Relaxed structures: MoS2

A uniaxial stress strained a sheet of MoS2 along a shortest lattice vector. Positive strain is tensile. The atoms and the rest of the lattice relaxed, so that the only stress is the imposed one.

A sheet of MoS2, -2% uniaxial strain along a shortest lattice vector, relaxed in PBE (Quantum ESPRESSO):
3
Lattice="-1.5607 -2.7715 0 3.1213 0 0 0 0 16.1377" pbc="T T F"
S 0 -1.85 6.498
Mo 1.561 -0.919 8.069
S 0 -1.85 9.64

A sheet of MoS2, -1% uniaxial strain along a shortest lattice vector, relaxed in PBE (Quantum ESPRESSO):
3
Lattice="-1.5766 -2.765 0 3.1532 0 0 0 0 16.1377" pbc="T T F"
S 0 -1.845 6.502
Mo 1.577 -0.919 8.069
S 0 -1.845 9.636

A sheet of MoS2, +1% uniaxial strain along a shortest lattice vector, relaxed in PBE (Quantum ESPRESSO):
3
Lattice="-1.6084 -2.7514 0 3.2169 0 0 0 0 16.1377" pbc="T T F"
S 0 -1.833 6.51
Mo 1.608 -0.92 8.069
S 0 -1.833 9.628

A sheet of MoS2, +2% uniaxial strain along a shortest lattice vector, relaxed in PBE (Quantum ESPRESSO):
3
Lattice="-1.6243 -2.7443 0 3.2487 0 0 0 0 16.1377" pbc="T T F"
S 0 -1.827 6.514
Mo 1.624 -0.92 8.069
S 0 -1.827 9.624

A sheet of MoS2, +2% uniaxial strain along a shortest lattice vector, other dimensions held, relaxed in PBE (Quantum ESPRESSO):
3
Lattice="-1.6243 -2.7583 0 3.2487 0 0 0 0 16.1377" pbc="T T F"
S 0 -1.837 6.516
Mo 1.624 -0.924 8.069
S 0 -1.837 9.621
